Relaxed structures from a DFT study of B on O's site in Ga2O3 (C2/m)

They can include metastable forms and reference structures, such as a clean host or a free molecule. Learned potentials proposed many of the starting structures, and made any amorphous part.

A periodic cell (1 B, 32 Ga and 47 O atoms, charge -2, net moment 1 μB), relaxed in DD-RSH-CAM:
80
Lattice="7.5168 1.5199 -5.6385 -6.1282 7.5993 -0.0024 4.7396 7.5993 5.6432" pbc="T T T"
O 3.428 6.075 -5.278
Ga 5.314 3.03 -4.599
Ga 5.337 6.053 -4.634
O 7.206 3.043 -4.379
O 1.088 7.595 -4.367
Ga 8.209 4.522 -3.988
Ga 2.153 9.122 -4.037
Ga 2.106 6.132 -3.944
O 5.007 4.553 -3.452
O 5.08 7.568 -3.518
O 5.008 1.51 -3.449
O 2.512 3.012 -2.202
O 2.564 5.957 -2.187
O 8.612 7.639 -2.216
B 2.917 9.119 -2.218
O 2.501 12.307 -2.229
Ga 5.419 4.59 -1.666
Ga -0.675 6.073 -1.685
Ga 5.273 7.662 -1.685
Ga -0.642 9.124 -1.679
Ga 5.331 10.601 -1.668
O 0.29 4.55 -1.361
O 6.345 6.14 -1.391
O 0.29 7.581 -1.384
O 6.373 9.116 -1.364
O 0.269 10.676 -1.383
O 6.368 12.132 -1.371
Ga 2.227 1.486 -1.087
Ga 8.264 6.135 -1.054
Ga 2.251 10.69 -1.113
Ga 2.201 4.52 -1.016
Ga 2.271 7.581 -1.045
Ga 8.271 9.125 -1.038
O 4.093 4.518 -0.356
O -2.032 6.052 -0.423
O -2.011 9.109 -0.413
O 10.187 9.123 -0.365
O 4.067 13.717 -0.381
O 4.19 7.511 -0.171
O 4.193 10.733 -0.204
O -4.05 7.589 0.211
O 8.147 7.615 0.349
O 2.046 12.184 0.339
O 2.054 3.015 0.365
O 2.049 6.05 0.377
O 8.148 10.644 0.392
O 2.064 9.087 0.55
Ga -2.2 7.594 0.997
Ga -2.167 10.646 1.008
Ga 3.957 12.172 1.049
Ga 3.94 15.198 1.018
Ga 3.947 6.079 1.097
Ga 3.899 9.123 1.103
O -0.271 4.534 1.318
O -0.293 7.584 1.339
O 5.869 6.038 1.396
O 5.828 9.133 1.406
O -0.267 10.635 1.359
O 5.865 12.208 1.41
Ga 0.676 6.065 1.642
Ga 6.784 7.596 1.619
Ga 0.731 12.131 1.647
Ga 0.671 9.099 1.705
Ga 6.792 10.662 1.671
O -2.426 9.139 2.142
O 3.628 4.551 2.206
O 3.61 13.682 2.187
O 3.62 7.581 2.281
O 3.606 10.669 2.26
O 1.111 12.13 3.438
O 1.145 15.181 3.368
O 1.071 9.123 3.486
Ga 4.054 7.588 4.034
Ga 4.048 10.631 4.015
Ga -2.094 12.148 3.988
O 5.038 9.112 4.267
O -1.092 13.66 4.257
Ga 0.754 10.639 4.623
Ga 0.825 13.676 4.553
O 2.675 10.636 5.267

A periodic cell (1 B, 32 Ga and 47 O atoms, charge -3), relaxed in DD-RSH-CAM:
80
Lattice="7.5168 1.5199 -5.6385 -6.1282 7.5993 -0.0024 4.7396 7.5993 5.6432" pbc="T T T"
O 3.411 6.054 -5.29
Ga 5.35 6.02 -4.66
Ga 5.326 3.027 -4.602
O 7.233 3.01 -4.326
O 1.113 7.633 -4.315
Ga 8.235 4.501 -3.974
Ga 2.113 6.146 -3.942
Ga 2.239 9.125 -3.938
O 5.144 7.525 -3.6
O 5.005 1.514 -3.46
O 5.013 4.538 -3.451
O 2.489 3.027 -2.211
O 2.567 5.994 -2.181
O 8.616 7.628 -2.218
B 3.203 9.143 -2.179
O 2.493 12.294 -2.205
Ga 5.442 4.626 -1.667
Ga -0.649 6.09 -1.689
Ga 5.11 7.783 -1.741
Ga -0.627 9.143 -1.703
Ga 5.099 10.437 -1.746
Ga 5.404 13.611 -1.651
O 0.298 4.559 -1.36
O 6.295 6.204 -1.403
O 0.321 7.605 -1.407
O 6.381 9.114 -1.356
O 0.293 10.689 -1.399
O 6.278 12.042 -1.392
Ga 2.23 1.485 -1.099
Ga 8.217 6.142 -1.051
Ga 2.266 10.637 -1.08
Ga 2.207 4.54 -1.018
Ga 2.289 7.655 -1.05
Ga 8.236 9.12 -1.047
O -2.032 6.04 -0.476
O -2.012 9.107 -0.485
O 4.097 4.519 -0.374
O 10.177 9.125 -0.359
O 4.058 13.731 -0.371
O 4.167 7.512 -0.098
O 4.164 10.745 -0.105
O -4.043 7.576 0.203
O 2.06 3.009 0.356
O 2.042 6.039 0.384
O 8.142 7.618 0.359
O 8.14 10.652 0.397
O 2.029 12.215 0.353
O 2.036 9.11 0.564
Ga -2.195 7.578 0.967
Ga -2.151 10.662 0.973
Ga 3.952 15.209 1.007
Ga 3.922 6.092 1.119
Ga 3.879 9.137 1.135
Ga 3.943 12.186 1.068
O -0.248 4.497 1.302
O -0.277 7.565 1.295
O -0.253 10.653 1.32
O 5.851 6.038 1.411
O 5.812 9.143 1.434
O 5.86 12.232 1.428
Ga 0.667 6.044 1.645
Ga 6.76 7.6 1.6
Ga 0.625 9.098 1.713
Ga 6.772 10.675 1.657
Ga 0.725 12.141 1.653
O -2.322 9.152 2.033
O 3.619 4.549 2.199
O 3.618 13.705 2.191
O 3.6 7.593 2.322
O 3.58 10.685 2.308
O 1.064 12.104 3.449
O 1.106 15.17 3.357
O 1.067 9.12 3.482
Ga 4.051 10.633 4.043
Ga 4.06 7.573 4.062
O 5.035 9.109 4.298
O -1.116 13.625 4.276
Ga 0.663 10.606 4.617
Ga 0.809 13.665 4.55
O 2.673 10.619 5.281

A periodic cell (1 B, 32 Ga and 47 O atoms, net moment 1 μB), relaxed in DD-RSH-CAM:
80
Lattice="7.5168 1.5199 -5.6385 -6.1282 7.5993 -0.0024 4.7396 7.5993 5.6432" pbc="T T T"
O 3.397 6.099 -5.275
Ga 5.193 3.031 -4.558
Ga 5.239 6.069 -4.6
O 7.032 3.104 -4.498
O 1.135 7.734 -4.209
Ga 2.074 6.176 -3.964
Ga 2.125 9.354 -3.924
O 4.94 1.497 -3.4
O 4.938 4.568 -3.417
O 4.951 7.603 -3.419
O 4.625 10.692 -3.083
B 3.163 10.778 -2.656
O 2.714 12.218 -2.601
O 2.553 2.981 -2.206
O 2.518 5.999 -2.198
O 8.632 7.55 -2.228
Ga 5.444 4.503 -1.666
Ga -0.716 6.022 -1.668
Ga 5.458 7.53 -1.65
Ga -0.734 9.069 -1.625
O 6.477 6.003 -1.427
O 6.442 9.047 -1.355
O 0.266 10.57 -1.361
Ga 5.502 10.592 -1.435
O 6.441 12.141 -1.357
O 0.278 4.515 -1.344
O 0.214 7.547 -1.313
Ga 2.185 1.466 -1.076
Ga 2.203 4.498 -1.085
Ga 8.381 6.016 -1.082
Ga 2.191 7.486 -1.028
Ga 8.341 9.049 -1.034
Ga 2.204 10.419 -0.847
O 4.093 4.541 -0.379
O -2.07 6.043 -0.388
O 10.179 9.05 -0.371
O 4.09 13.601 -0.417
O 4.146 7.546 -0.331
O -2.051 9.111 -0.243
O 4.331 10.594 -0.049
O 2.029 3.038 0.289
O -4.082 7.582 0.279
O 2.053 12.081 0.304
O 2.028 6.077 0.384
O 8.206 7.54 0.357
O 8.138 10.614 0.382
O 2.057 9.105 0.535
Ga 3.96 6.089 1.041
Ga -2.259 7.51 0.974
Ga -2.242 10.687 1.005
Ga 3.987 12.124 1.092
Ga 3.963 15.216 1.064
Ga 3.99 9.104 1.172
O -0.381 4.618 1.303
O 5.883 6.052 1.333
Ga 0.538 3.062 1.397
O -0.384 7.607 1.436
O 5.897 9.078 1.441
O -0.346 10.596 1.406
O 5.885 12.209 1.428
Ga 0.653 6.085 1.647
Ga 0.691 12.115 1.621
Ga 6.875 7.56 1.652
Ga 0.65 9.094 1.728
Ga 6.806 10.649 1.682
O 3.663 4.566 2.174
O 3.643 7.564 2.242
O 3.647 13.663 2.18
O 3.579 10.64 2.29
O 1.097 12.141 3.405
O 1.172 15.159 3.421
O 1.103 9.076 3.483
Ga 4.042 7.564 4.028
Ga 4.008 10.605 4.038
Ga -2.071 12.122 3.951
O 5.022 9.092 4.247
O -1.114 13.641 4.28
Ga 0.808 10.635 4.588
Ga 0.786 13.659 4.577
O 2.622 10.674 5.262

A periodic cell (1 B, 32 Ga and 47 O atoms, charge +3), relaxed in DD-RSH-CAM:
80
Lattice="7.5168 1.5199 -5.6385 -6.1282 7.5993 -0.0024 4.7396 7.5993 5.6432" pbc="T T T"
O 3.509 6.063 -5.268
Ga 5.466 3.123 -4.764
Ga 5.37 6.113 -4.606
O 7.478 3.001 -4.347
O 1.156 7.639 -4.231
Ga 2.126 6.099 -4.012
Ga 8.153 4.671 -3.81
O 5.234 4.485 -3.48
O 5.056 7.604 -3.455
Ga 2.31 8.96 -3.496
O -0.981 9.139 -2.986
O 2.644 3.082 -2.356
O 2.524 6.086 -2.217
O 8.714 7.602 -2.188
O 2.5 12.136 -2.103
Ga 3.55 1.539 -1.979
B -0.047 9.115 -1.958
Ga 5.498 4.419 -1.673
Ga -0.627 6.222 -1.698
Ga 5.518 7.536 -1.69
Ga 5.503 10.608 -1.682
O 0.351 7.887 -1.47
O 0.392 10.349 -1.491
O 0.326 4.644 -1.418
O 6.452 5.98 -1.364
O 6.471 9.079 -1.374
O 6.481 12.132 -1.383
Ga 2.228 4.564 -1.075
Ga 8.355 9.129 -1.054
Ga 8.361 6.104 -1.013
Ga 2.31 7.563 -1.006
Ga 2.271 10.689 -0.888
O 4.113 4.467 -0.429
O -1.983 6.162 -0.418
O 4.155 7.587 -0.409
O 4.138 10.606 -0.408
O 4.152 13.668 -0.408
O -2.116 9.129 -0.251
O 10.298 9.126 -0.269
Ga 1.361 1.453 -0.094
O 2.093 6.095 0.335
O 2.124 9.116 0.297
O 1.951 3.114 0.439
O 8.261 7.619 0.378
O 8.275 10.613 0.362
O 2.088 12.161 0.401
O -4.108 7.466 0.482
Ga 4.071 15.111 0.925
Ga 3.973 6.049 1.022
Ga -2.111 7.614 1.022
Ga 4.006 9.109 1.015
Ga -2.132 10.604 1.029
Ga 3.988 12.182 1.04
O 5.865 6.056 1.333
O -0.202 7.613 1.311
O 5.892 9.122 1.323
O -0.206 10.642 1.301
O 5.879 12.192 1.312
O -0.258 4.637 1.37
Ga 6.826 10.675 1.522
Ga 6.819 7.57 1.557
Ga 0.756 9.127 1.628
Ga 0.77 6.12 1.668
Ga 0.726 12.16 1.685
O 3.66 10.654 2.135
O 3.668 4.532 2.165
O 3.633 7.586 2.152
O -2.494 9.105 2.207
O 3.696 13.726 2.177
O 1.243 15.195 3.319
O 1.204 9.113 3.417
O 1.174 12.175 3.447
Ga 4.017 7.558 3.922
Ga 4.048 10.748 3.892
Ga -1.998 12.134 3.936
O 4.942 9.14 4.177
O -1.056 13.693 4.24
Ga 0.858 10.642 4.563
Ga 0.857 13.673 4.606
O 2.77 10.676 5.235

A periodic cell (32 Ga and 48 O atoms), relaxed in DD-RSH-CAM:
80
Lattice="7.5168 1.5199 -5.6385 -6.1282 7.5993 -0.0024 4.7396 7.5993 5.6432" pbc="T T T"
O 3.428 6.082 -5.258
Ga 5.322 3.045 -4.593
Ga 5.323 6.081 -4.601
O 7.233 3.042 -4.272
O 1.103 7.598 -4.269
Ga 8.211 4.56 -3.97
Ga 2.079 6.083 -3.97
Ga 2.079 9.12 -3.975
O 5.014 1.525 -3.434
O 5.014 4.564 -3.436
O 5.012 7.6 -3.435
O 2.506 3.041 -2.191
O 2.506 6.08 -2.193
O 8.636 7.602 -2.187
O 2.498 9.118 -2.193
O 2.506 12.158 -2.191
Ga 5.436 4.561 -1.655
Ga -0.691 6.08 -1.652
Ga 5.438 7.602 -1.656
Ga -0.692 9.121 -1.655
Ga 5.434 10.639 -1.653
O 0.284 4.56 -1.357
O 6.413 6.081 -1.354
O 0.282 7.601 -1.355
O 6.413 9.122 -1.356
O 0.282 10.64 -1.357
O 6.41 12.159 -1.355
Ga 2.197 1.519 -1.036
Ga 2.195 4.562 -1.029
Ga 8.325 6.08 -1.03
Ga 2.196 7.598 -1.034
Ga 8.325 9.123 -1.032
Ga 2.194 10.639 -1.031
O 4.085 4.565 -0.366
O -2.045 6.079 -0.367
O 4.085 7.602 -0.369
O -2.046 9.118 -0.369
O 10.211 9.127 -0.363
O 4.083 10.635 -0.365
O 4.082 13.68 -0.365
O 2.047 3.044 0.381
O 2.044 6.08 0.383
O -4.085 7.596 0.378
O 8.175 7.605 0.386
O 2.043 9.121 0.379
O 8.172 10.649 0.383
O 2.045 12.16 0.384
Ga 3.933 6.082 1.045
Ga -2.195 7.601 1.046
Ga 3.934 9.122 1.044
Ga -2.197 10.642 1.049
Ga 3.929 12.162 1.053
Ga 3.929 15.2 1.051
O -0.279 4.562 1.373
O 5.845 6.082 1.371
O -0.283 7.601 1.371
O 5.845 9.123 1.372
O -0.285 10.641 1.369
O 5.842 12.163 1.374
Ga 0.694 6.082 1.671
Ga 6.82 7.602 1.668
Ga 0.692 9.122 1.667
Ga 6.818 10.644 1.672
Ga 0.69 12.161 1.669
O 3.624 4.563 2.209
O 3.625 7.603 2.205
O -2.506 9.12 2.204
O 3.624 10.642 2.207
O 3.621 13.68 2.211
O 1.116 9.123 3.449
O 1.112 12.161 3.449
O 1.114 15.199 3.448
Ga 4.045 7.606 3.986
Ga 4.046 10.64 3.988
Ga -2.082 12.16 3.987
O 5.024 9.122 4.288
O -1.109 13.683 4.282
Ga 0.803 10.641 4.609
Ga 0.804 13.679 4.609
O 2.695 10.647 5.276

A periodic cell (1 B, 32 Ga and 47 O atoms, charge +2, net moment 1 μB), relaxed in HSE06:
80
Lattice="7.5168 1.5199 -5.6385 -6.1282 7.5993 -0.0024 4.7396 7.5993 5.6432" pbc="T T T"
O 3.436 6.114 -5.266
Ga 5.32 6.012 -4.674
Ga 5.314 3.033 -4.608
O 7.191 2.99 -4.171
O 1.063 7.655 -4.174
Ga 8.188 4.507 -3.953
Ga 2.073 6.141 -3.974
B 3.943 9.092 -3.739
O 4.92 1.527 -3.447
O 4.928 4.597 -3.45
O 4.76 7.872 -3.409
Ga 1.873 9.119 -3.313
O 2.557 3.041 -2.188
O 2.489 6.124 -2.176
O 8.708 7.591 -2.156
O 2.525 12.16 -2.174
Ga -0.64 6.01 -1.753
Ga 5.402 4.623 -1.689
Ga -0.66 9.183 -1.736
Ga 5.401 10.598 -1.655
Ga 5.397 7.656 -1.639
O 0.312 4.51 -1.368
O 6.384 6.143 -1.422
O 6.38 12.113 -1.426
O 0.188 7.595 -1.271
O 6.433 9.125 -1.35
O 0.256 10.712 -1.329
Ga 2.201 4.561 -1.064
Ga 2.177 1.543 -1.032
Ga 8.311 6.1 -1.013
Ga 8.332 9.115 -1.009
Ga 2.116 7.545 -0.901
Ga 2.135 10.727 -0.923
O 4.078 4.6 -0.362
O -1.947 5.979 -0.405
O 4.037 7.645 -0.368
O -1.964 9.213 -0.394
O 4.043 10.604 -0.381
O 10.206 9.114 -0.344
O 4.082 13.659 -0.348
O 2.048 3.002 0.393
O 2.029 6.06 0.392
O -3.779 7.577 0.446
O 8.153 7.593 0.388
O 2.012 9.132 0.352
O 8.16 10.657 0.367
O 2.005 12.167 0.401
Ga -1.776 7.595 0.557
Ga -2.201 10.716 0.957
Ga 3.928 15.205 1.03
Ga 3.935 6.094 1.081
Ga 3.952 9.12 1.066
Ga 3.936 12.168 1.052
O -0.323 4.552 1.418
O 5.834 6.089 1.388
O -0.195 7.578 1.449
O 5.852 9.127 1.407
O -0.347 10.6 1.432
O 5.85 12.19 1.371
Ga 0.747 6.013 1.734
Ga 6.838 7.605 1.712
Ga 0.745 9.142 1.72
Ga 6.832 10.662 1.674
Ga 0.652 12.15 1.695
O 3.571 4.538 2.2
O 3.589 7.603 2.226
O -2.755 8.784 2.231
O 3.588 10.638 2.199
O 3.556 13.676 2.182
O 1.189 9.113 3.47
O 1.133 12.135 3.459
O 1.137 15.19 3.513
Ga 4.041 7.578 4.017
Ga 4.043 10.6 3.974
Ga -2.112 12.135 3.982
O 5.029 9.095 4.33
O -1.112 13.65 4.314
Ga 0.785 10.612 4.6
Ga 0.788 13.641 4.61
O 2.703 10.621 5.274
